Relaxed structures: Cu2CdGeSe4

In Cu2CdGeSe4, one Cd atom in 4 was replaced by Li, Al or Ag. All runs used one cell of 32 atoms, in which the atoms and the lattice relaxed.

Cu2CdGeSe4 (Pc), relaxed in HSE06:
{"group": "Pc", "cell": {"a": 6.659, "b": 7.023, "c": 10.437, "beta": 129.6}, "sites": [["Cd", "2a", 0.2458, 0.3276, 0.7532], ["Cu", "2a", 0.7375, 0.325, 0.2464], ["Cu", "2a", 0.9978, 0.154, 0.9984], ["Ge", "2a", 0.4974, 0.1703, 0.5], ["Se", "2a", 0.1237, 0.1653, 0.4839], ["Se", "2a", 0.3784, 0.3149, 0.2526], ["Se", "2a", 0.6464, 0.1432, 0.0151], ["Se", "2a", 0.8395, 0.3396, 0.7461]]}

Li substituting for Cd in Cu2CdGeSe4 (Pc), 1 in 4, relaxed in r2SCAN:
32
Lattice="-6.621 6.9616 0.0129 6.6236 6.9641 -0.0062 6.5807 -0.0026 -7.923" pbc="T T T"
Ge 9.886 5.831 -7.921
Se 10.754 8.031 -7.9
Se 4.18 7.984 -7.78
Cu 3.247 2.234 -6.007
Se 7.46 9.138 -5.961
Se 3.874 4.574 -5.928
Cd 6.525 4.649 -5.91
Se 0.838 9.126 -5.95
Cu 3.242 9.178 -5.921
Se 3.877 11.523 -5.931
Cd 6.525 11.628 -5.916
Se 4.189 1.104 -4.119
Cu 3.304 5.915 -3.973
Se 4.166 8.144 -3.99
Ge 6.538 8.136 -3.963
Ge -0.034 8.148 -3.918
Cu 3.307 12.798 -3.926
Se 0.885 5.932 -3.817
Se 7.505 5.941 -3.828
Cd 3.248 2.295 -1.967
Se 0.605 2.395 -1.979
Se -2.484 4.685 -1.971
Cu -0.1 4.714 -1.989
Se 4.169 4.784 -1.996
Li 3.221 9.277 -1.955
Se 0.677 9.352 -1.992
Cu -0.054 11.632 -1.997
Se 0.897 5.847 -0.134
Se 0.898 12.818 -0.144
Cu -0.058 1.098 -0.012
Ge -3.316 5.773 -0.028
Cu 0.007 8.084 -0.05

Li substituting for Cd in Cu2CdGeSe4 (Pc), 1 in 4, relaxed in PBEsol:
32
Lattice="-6.577 6.9114 0.011 6.5788 6.9131 -0.0053 6.535 -0.0025 -7.8567" pbc="T T T"
Ge 9.819 5.788 -7.851
Se 10.695 7.995 -7.835
Se 4.163 7.95 -7.711
Cu 3.227 2.223 -5.961
Se 3.848 4.531 -5.856
Cd 6.477 4.616 -5.861
Se 0.843 9.067 -5.922
Cu 3.219 9.112 -5.871
Se 7.423 9.08 -5.934
Se 3.851 11.422 -5.858
Cd 6.477 11.544 -5.869
Se 4.132 1.086 -4.094
Se 4.113 8.082 -3.953
Cu 3.281 5.87 -3.939
Ge -0.039 8.087 -3.888
Ge 6.496 8.075 -3.931
Cu 3.286 12.699 -3.895
Se 0.892 5.867 -3.782
Se 7.469 5.874 -3.79
Cd 3.223 2.276 -1.953
Se -2.457 4.637 -1.977
Cu -0.097 4.678 -1.973
Se 4.148 4.743 -2.002
Se 0.67 9.296 -1.955
Cu -0.059 11.548 -1.983
Se 0.602 2.39 -1.94
Li 3.185 9.212 -1.934
Se 0.868 12.733 -0.152
Se 0.867 5.815 -0.138
Cu -0.052 1.096 -0.012
Ge -3.292 5.734 -0.029
Cu 0.007 8.03 -0.046

Li substituting for Cd in Cu2CdGeSe4 (Pc), 1 in 4, relaxed in HSE06:
32
Lattice="-6.633 6.9903 0.0137 6.6375 6.9947 -0.0132 6.5981 0.0019 -7.987" pbc="T T T"
Ge 9.914 5.85 -7.989
Se 10.76 8.045 -7.978
Se 4.171 8.002 -7.855
Cu 3.259 2.254 -6.062
Se 3.899 4.623 -6.005
Cd 6.553 4.685 -5.962
Se 0.821 9.176 -5.971
Cu 3.254 9.227 -5.972
Se 7.457 9.186 -5.986
Se 3.904 11.601 -6.011
Cd 6.555 11.689 -5.972
Se 4.22 1.137 -4.143
Cu 3.313 5.967 -4.007
Ge -0.029 8.192 -3.955
Se 4.201 8.208 -4.016
Ge 6.558 8.18 -4.002
Cu 3.319 12.876 -3.959
Se 0.865 5.981 -3.861
Se 7.497 5.989 -3.874
Cd 3.265 2.299 -1.983
Se 0.618 2.382 -2.021
Se -2.512 4.704 -1.962
Cu -0.103 4.724 -2.011
Se 4.154 4.8 -1.989
Li 3.239 9.309 -1.972
Se 0.689 9.369 -2.035
Cu -0.054 11.672 -2.018
Se 0.923 5.845 -0.128
Cu 0.011 8.096 -0.057
Se 0.926 12.848 -0.14
Cu -0.058 1.082 -0.011
Ge -3.318 5.79 -0.028

Al substituting for Cd in Cu2CdGeSe4 (Pc), 1 in 4, relaxed in r2SCAN:
32
Lattice="-6.6007 6.9338 0.0312 6.6166 6.9488 0.0032 6.5723 -0.0123 -8.0397" pbc="T T T"
Ge 3.241 5.727 -7.96
Se 4.209 7.956 -7.864
Se 0.822 9.094 -6.098
Cu 3.241 2.279 -6.033
Cd 6.54 4.657 -5.999
Se 7.449 9.097 -6.044
Cu 3.215 9.192 -6.037
Se 3.885 11.52 -6
Cd 6.531 11.577 -5.989
Se 3.888 4.597 -5.905
Se 4.187 1.068 -4.182
Cu 3.252 5.896 -3.951
Ge 0.017 8.102 -4.035
Ge 6.6 8.138 -3.976
Se 4.084 8.174 -4.006
Cu 3.273 12.732 -3.995
Se 0.855 5.857 -3.862
Se 7.469 5.89 -3.868
Se 4.221 4.757 -2.056
Cd 3.305 2.261 -2.001
Se 0.66 2.374 -1.982
Se -2.516 4.595 -2.027
Cu -0.11 4.632 -2.036
Al 3.269 9.246 -1.983
Se 0.824 9.306 -1.941
Cu 0.02 11.596 -1.949
Se 0.861 5.791 -0.167
Cu -0.091 1.14 -0.066
Ge 3.274 5.747 -0.051
Se 0.871 12.808 -0.085
Cu 0.046 8.035 -0.002
Se 4.104 8.106 0.003

Al substituting for Cd in Cu2CdGeSe4 (Pc), 1 in 4, relaxed in PBEsol:
32
Lattice="-6.5601 6.8897 0.028 6.574 6.9028 0.0013 6.5302 -0.0103 -7.9728" pbc="T T T"
Se 10.622 8.049 -7.952
Ge 3.222 5.696 -7.892
Se 4.191 7.93 -7.797
Se 0.822 9.044 -6.07
Cu 3.224 2.269 -5.989
Cd 6.49 4.629 -5.952
Cu 3.191 9.131 -5.989
Se 7.415 9.051 -6.023
Se 3.862 11.424 -5.921
Cd 6.486 11.507 -5.944
Se 3.862 4.559 -5.83
Se 4.138 1.058 -4.155
Ge 0.014 8.052 -4.005
Se 4.047 8.109 -3.996
Ge 6.563 8.087 -3.952
Cu 3.257 12.651 -3.962
Cu 3.231 5.865 -3.913
Se 0.858 5.804 -3.824
Se 7.437 5.834 -3.839
Se 4.204 4.716 -2.063
Cd 3.278 2.247 -1.985
Se -2.492 4.58 -2.026
Cu -0.113 4.605 -2.016
Al 3.244 9.184 -1.968
Se 0.654 2.374 -1.945
Se 0.793 9.254 -1.916
Cu 0.019 11.521 -1.949
Se 0.833 5.759 -0.17
Cu -0.09 1.127 -0.066
Se 0.843 12.727 -0.099
Ge 3.258 5.699 -0.043
Cu 0.046 7.984 -0.009

Al substituting for Cd in Cu2CdGeSe4 (Pc), 1 in 4, relaxed in HSE06:
32
Lattice="-6.6332 6.9644 0.0288 6.6515 6.9817 -0.0013 6.607 -0.0071 -8.0677" pbc="T T T"
Ge 3.253 5.751 -7.998
Se 4.215 7.953 -7.923
Cu 3.247 2.291 -6.057
Se 0.815 9.15 -6.086
Cu 3.232 9.233 -6.076
Se 3.924 11.603 -6.071
Se 3.923 4.639 -5.978
Cd 6.58 4.688 -6.021
Se 7.462 9.157 -6.041
Cd 6.572 11.645 -6.012
Se 4.233 1.113 -4.169
Cu 3.276 5.95 -3.976
Ge 0.02 8.142 -4.046
Se 4.133 8.247 -4.006
Ge 6.63 8.183 -3.99
Cu 3.298 12.827 -4.026
Se 0.853 5.908 -3.89
Se 7.494 5.944 -3.903
Cu -0.117 4.653 -2.05
Cd 3.308 2.281 -1.997
Se 0.667 2.368 -2.005
Se -2.558 4.609 -1.987
Se 4.221 4.779 -2.034
Se 0.846 9.32 -1.983
Al 3.283 9.277 -1.983
Cu 0.02 11.641 -1.976
Se 0.899 5.794 -0.157
Cu -0.076 1.12 -0.054
Ge 3.291 5.781 -0.057
Se 0.908 12.837 -0.086
Cu 0.052 8.043 0.003
Se 4.114 8.11 -0.013

Ag substituting for Cd in Cu2CdGeSe4 (Pc), 1 in 4, relaxed in r2SCAN:
32
Lattice="-6.6403 6.9873 0.0142 6.6382 6.9854 -0.0103 6.6008 -0.0032 -7.9406" pbc="T T T"
Ge 9.911 5.836 -7.928
Se 10.826 8.025 -7.857
Se 4.178 8.014 -7.793
Cu 3.253 2.243 -6.012
Se 3.894 4.579 -5.957
Se 0.84 9.168 -5.952
Se 7.483 9.176 -5.982
Cd 6.548 4.672 -5.934
Cu 3.25 9.224 -5.941
Se 3.892 11.556 -5.933
Cd 6.545 11.668 -5.931
Se 4.191 1.111 -4.128
Se 4.194 8.12 -4.061
Cu 3.315 5.901 -3.994
Ge 6.574 8.155 -3.986
Ge -0.045 8.177 -3.931
Cu 3.312 12.854 -3.947
Se 0.89 5.966 -3.834
Se 7.53 5.956 -3.845
Cd 3.246 2.304 -1.969
Se 0.595 2.4 -1.988
Cu -0.071 4.734 -2.003
Se -2.459 4.757 -1.985
Se 4.165 4.801 -1.996
Ag 3.192 9.297 -1.953
Se 0.593 9.398 -1.98
Cu -0.077 11.701 -2.012
Se 0.903 5.875 -0.137
Se 0.902 12.851 -0.147
Cu -0.02 1.098 -0.009
Ge -3.328 5.796 -0.026
Cu -0.014 8.103 -0.03

Ag substituting for Cd in Cu2CdGeSe4 (Pc), 1 in 4, relaxed in PBEsol:
32
Lattice="-6.5913 6.9331 0.0152 6.5881 6.9302 -0.0092 6.5516 -0.0049 -7.878" pbc="T T T"
Ge 9.836 5.793 -7.866
Se 10.75 7.994 -7.801
Se 4.16 7.972 -7.728
Cu 3.228 2.23 -5.961
Se 7.437 9.11 -5.953
Se 3.868 4.531 -5.886
Cd 6.499 4.638 -5.888
Se 0.844 9.103 -5.924
Cu 3.224 9.156 -5.897
Se 3.863 11.455 -5.863
Cd 6.492 11.578 -5.883
Se 4.137 1.092 -4.099
Cu 3.289 5.848 -3.961
Se 4.13 8.054 -4.026
Ge 6.522 8.088 -3.952
Ge -0.042 8.113 -3.895
Cu 3.288 12.746 -3.913
Se 0.896 5.894 -3.797
Se 7.487 5.884 -3.807
Cd 3.216 2.283 -1.956
Se -2.438 4.693 -1.99
Cu -0.074 4.692 -1.989
Se 4.143 4.755 -2.002
Cu -0.078 11.604 -1.992
Se 0.588 2.392 -1.947
Ag 3.175 9.217 -1.943
Se 0.613 9.337 -1.938
Se 0.868 12.759 -0.151
Se 0.869 5.838 -0.145
Cu -0.02 1.095 -0.004
Ge -3.304 5.751 -0.026
Cu -0.012 8.047 -0.026

Ag substituting for Cd in Cu2CdGeSe4 (Pc), 1 in 4, relaxed in HSE06:
32
Lattice="-6.658 7.0208 0.0157 6.6558 7.0187 -0.0169 6.6231 -0.0004 -8.0026" pbc="T T T"
Ge 9.945 5.853 -7.995
Se 4.172 8.035 -7.868
Se 10.839 8.038 -7.932
Cu 3.261 2.262 -6.065
Se 3.922 4.629 -6.031
Cd 6.58 4.708 -5.979
Se 0.821 9.223 -5.972
Se 7.482 9.227 -6.004
Cu 3.257 9.275 -5.994
Se 3.921 11.639 -6.013
Cd 6.578 11.735 -5.982
Se 4.229 1.145 -4.153
Se 4.234 8.183 -4.092
Cu 3.325 5.953 -4.027
Ge -0.04 8.223 -3.967
Ge 6.598 8.202 -4.022
Cu 3.326 12.941 -3.982
Se 0.869 6.018 -3.874
Se 7.529 6.009 -3.889
Cd 3.264 2.306 -1.988
Se 0.611 2.387 -2.029
Cu -0.074 4.747 -2.02
Se -2.489 4.786 -1.974
Se 4.151 4.816 -1.989
Ag 3.213 9.338 -1.973
Se 0.601 9.419 -2.022
Cu -0.08 11.748 -2.032
Se 0.931 5.876 -0.127
Se 0.929 12.888 -0.141
Cu -0.019 1.08 -0.006
Ge -3.334 5.819 -0.022
Cu -0.012 8.118 -0.033
